Relaxed structures: Sn3Ge2

The amount of Si in Sn3Ge2 was varied, by putting it in place of one Ge atom (next to 4 Ge and 4 Sn) in cells of 30 and 10 atoms. In each cell the atoms and the lattice relaxed.

Sn3Ge2 (Cm), relaxed in r2SCAN (our DFT code):
{"group": "Cm", "cell": {"a": 10.927, "b": 5.445, "c": 8.42, "beta": 106.2}, "sites": [["Ge", "2a", 0.2132, 0, 0.7863], ["Ge", "2a", 0.2512, 0, 0.2786], ["Ge", "2a", 0.3572, 0.5, 0.6541], ["Ge", "2a", 0.3793, 0, 0.6043], ["Sn", "2a", 0.0228, 0, 0.9881], ["Sn", "2a", 0.0384, 0, 0.4649], ["Sn", "2a", 0.1217, 0.5, 0.4033], ["Sn", "2a", 0.1399, 0.5, 0.8256], ["Sn", "2a", 0.2976, 0.5, 0.1831], ["Sn", "2a", 0.4286, 0, 0.0617]]}

Sn3Ge2 (Cm), relaxed in HSE06 (our DFT code):
{"group": "Cm", "cell": {"a": 10.873, "b": 5.434, "c": 8.407, "beta": 106.12}, "sites": [["Ge", "2a", 0.2128, 0, 0.7861], ["Ge", "2a", 0.2535, 0, 0.2788], ["Ge", "2a", 0.3579, 0.5, 0.6569], ["Ge", "2a", 0.3798, 0, 0.6029], ["Sn", "2a", 0.0245, 0, 0.9912], ["Sn", "2a", 0.0366, 0, 0.4633], ["Sn", "2a", 0.1212, 0.5, 0.4052], ["Sn", "2a", 0.1392, 0.5, 0.8237], ["Sn", "2a", 0.2951, 0.5, 0.1813], ["Sn", "2a", 0.4295, 0, 0.0607]]}

Sn3Ge2 (Cm), relaxed in LDA (CP2K):
{"group": "Cm", "cell": {"a": 10.718, "b": 5.357, "c": 8.288, "beta": 105.95}, "sites": [["Ge", "2a", 0.2141, 0, 0.7857], ["Ge", "2a", 0.2507, 0, 0.2777], ["Ge", "2a", 0.3558, 0.5, 0.6568], ["Ge", "2a", 0.3826, 0, 0.6007], ["Sn", "2a", 0.0237, 0, 0.989], ["Sn", "2a", 0.0369, 0, 0.4642], ["Sn", "2a", 0.1189, 0.5, 0.4041], ["Sn", "2a", 0.1396, 0.5, 0.8279], ["Sn", "2a", 0.2972, 0.5, 0.1833], ["Sn", "2a", 0.4305, 0, 0.0606]]}

Si substituting for Ge (next to 4 Ge and 4 Sn) in Sn3Ge2 (Cm), 8.33% Si, relaxed in PBEsol (our DFT code):
30
Lattice="-2.3061 0 8.0718 -5.4082 -8.0412 0.0106 5.4082 -8.0412 -0.0106" pbc="T T T"
Sn -0.929 -13.393 0.536
Sn -0.929 -2.69 0.536
Sn -0.97 -8.041 0.562
Sn -2.58 -10.731 1.443
Sn 2.839 -8.041 1.409
Sn -2.58 -5.351 1.443
Ge 2.039 -10.716 2.26
Ge -3.396 -8.041 2.25
Ge 2.039 -5.366 2.26
Sn 0.398 -13.413 3.259
Sn 0.428 -8.041 3.272
Sn 0.398 -2.67 3.259
Sn -0.738 -10.727 3.802
Sn -6.195 -8.041 3.836
Sn -0.738 -5.355 3.802
Ge -2.632 -13.515 4.824
Ge -2.583 -8.041 4.786
Ge -2.632 -2.567 4.824
Si 2.238 -8.041 5.348
Ge -3.142 -10.701 5.372
Ge -3.142 -5.382 5.372
Ge 0.571 -10.753 6.301
Ge -4.785 -8.041 6.282
Ge 0.571 -5.329 6.301
Sn -0.358 -8.041 6.617
Sn -0.419 -13.408 6.652
Sn -0.419 -2.674 6.652
Sn -7.416 -8.041 7.905
Sn -1.983 -10.7 7.985
Sn -1.983 -5.382 7.985

Si substituting for Ge (next to 4 Ge and 4 Sn) in Sn3Ge2 (Cm), 8.33% Si, relaxed in HSE06 (our DFT code):
30
Lattice="-2.3753 0 8.0335 -5.4332 -8.186 0.0498 5.4332 -8.186 -0.0498" pbc="T T T"
Sn -0.881 -13.634 0.496
Sn -0.925 -8.186 0.526
Sn -0.881 -2.738 0.496
Sn 2.756 -8.186 1.406
Sn -2.686 -10.922 1.49
Sn -2.686 -5.45 1.49
Ge 2.156 -10.909 2.178
Ge -3.305 -8.186 2.221
Ge 2.156 -5.463 2.178
Sn 0.329 -13.655 3.275
Sn 0.362 -8.186 3.291
Sn 0.329 -2.717 3.275
Sn -0.706 -10.925 3.732
Sn -0.706 -5.447 3.732
Sn -6.193 -8.186 3.799
Ge -2.72 -8.186 4.831
Ge -2.762 -13.769 4.856
Ge -2.762 -2.603 4.856
Si 2.312 -8.186 5.234
Ge -3.098 -10.864 5.305
Ge -3.098 -5.508 5.305
Ge 0.432 -10.947 6.309
Ge -4.963 -8.186 6.334
Ge 0.432 -5.425 6.309
Sn -0.364 -8.186 6.542
Sn -0.426 -13.64 6.581
Sn -0.426 -2.732 6.581
Sn -7.576 -8.186 7.943
Sn -2.113 -10.891 7.991
Sn -2.113 -5.481 7.991

Si substituting for Ge (next to 4 Ge and 4 Sn) in Sn3Ge2 (Cm), 8.33% Si, relaxed in LDA (CP2K):
30
Lattice="-2.3182 0 7.9082 -5.348 -8.0874 0.0357 5.348 -8.0874 -0.0357" pbc="T T T"
Sn -0.847 -13.466 0.475
Sn -0.884 -8.087 0.507
Sn -0.847 -2.709 0.475
Sn 2.73 -8.087 1.413
Sn -2.632 -10.793 1.488
Sn -2.632 -5.382 1.488
Ge 2.099 -10.778 2.143
Ge 2.099 -5.397 2.143
Ge -3.273 -8.087 2.166
Sn 0.299 -13.493 3.224
Sn 0.34 -8.087 3.241
Sn 0.299 -2.682 3.224
Sn -0.665 -10.791 3.666
Sn -6.073 -8.087 3.724
Sn -0.665 -5.384 3.666
Ge -2.635 -8.087 4.742
Ge -2.683 -13.575 4.773
Ge -2.683 -2.6 4.773
Ge -3.047 -10.771 5.204
Si 2.283 -8.087 5.152
Ge -3.047 -5.404 5.204
Ge 0.431 -10.815 6.227
Ge -4.859 -8.087 6.23
Ge 0.431 -5.36 6.227
Sn -0.401 -13.49 6.516
Sn -0.337 -8.087 6.474
Sn -0.401 -2.685 6.516
Sn -2.07 -10.761 7.848
Sn -7.444 -8.087 7.795
Sn -2.07 -5.414 7.848

Si substituting for Ge (next to 4 Ge and 4 Sn) in Sn3Ge2 (Cm), 25% Si, relaxed in PBEsol (our DFT code):
10
Lattice="0 -5.242 0 5.4638 2.621 -0.0156 -2.3369 0 8.1065" pbc="T T T"
Sn 4.467 0 0.584
Sn 2.913 -2.621 1.414
Ge 1.947 0 2.273
Sn 0.48 -2.621 3.26
Sn -0.841 0 3.887
Ge 2.853 0 4.789
Si 2.237 -2.621 5.382
Ge 0.689 0 6.285
Sn -0.413 -2.621 6.69
Sn -2.015 0 7.924

Si substituting for Ge (next to 4 Ge and 4 Sn) in Sn3Ge2 (Cm), 25% Si, relaxed in r2SCAN (our DFT code):
10
Lattice="0 -5.3843 0 5.4782 2.6922 -0.0434 -2.3844 0 8.08" pbc="T T T"
Sn 4.54 0 0.502
Sn 2.821 -2.692 1.438
Ge 2.081 0 2.22
Sn 0.415 -2.692 3.289
Sn -0.743 0 3.788
Ge 2.699 0 4.861
Si 2.386 -2.692 5.224
Ge 0.484 0 6.344
Sn -0.416 -2.692 6.642
Sn -2.134 0 7.916

Si substituting for Ge (next to 4 Ge and 4 Sn) in Sn3Ge2 (Cm), 25% Si, relaxed in HSE06 (our DFT code):
10
Lattice="0 -5.3711 0 5.4373 2.6856 -0.0337 -2.3525 0 8.0758" pbc="T T T"
Sn 4.524 0 0.505
Sn 2.787 -2.686 1.432
Ge 2.075 0 2.228
Sn 0.403 -2.686 3.304
Sn -0.746 0 3.78
Ge 2.708 0 4.848
Si 2.363 -2.686 5.251
Ge 0.497 0 6.343
Sn -0.4 -2.686 6.634
Sn -2.094 0 7.922

Si substituting for Ge (next to 4 Ge and 4 Sn) in Sn3Ge2 (Cm), 25% Si, relaxed in LDA (CP2K):
10
Lattice="0 -5.3071 0 5.3559 2.6535 -0.0246 -2.3046 0 7.9573" pbc="T T T"
Sn 4.473 0 0.502
Sn 2.761 -2.654 1.426
Ge 2.03 0 2.189
Sn 0.382 -2.654 3.25
Sn -0.726 0 3.726
Ge 2.697 0 4.774
Si 2.317 -2.654 5.183
Ge 0.503 0 6.258
Sn -0.38 -2.654 6.559
Sn -2.055 0 7.799
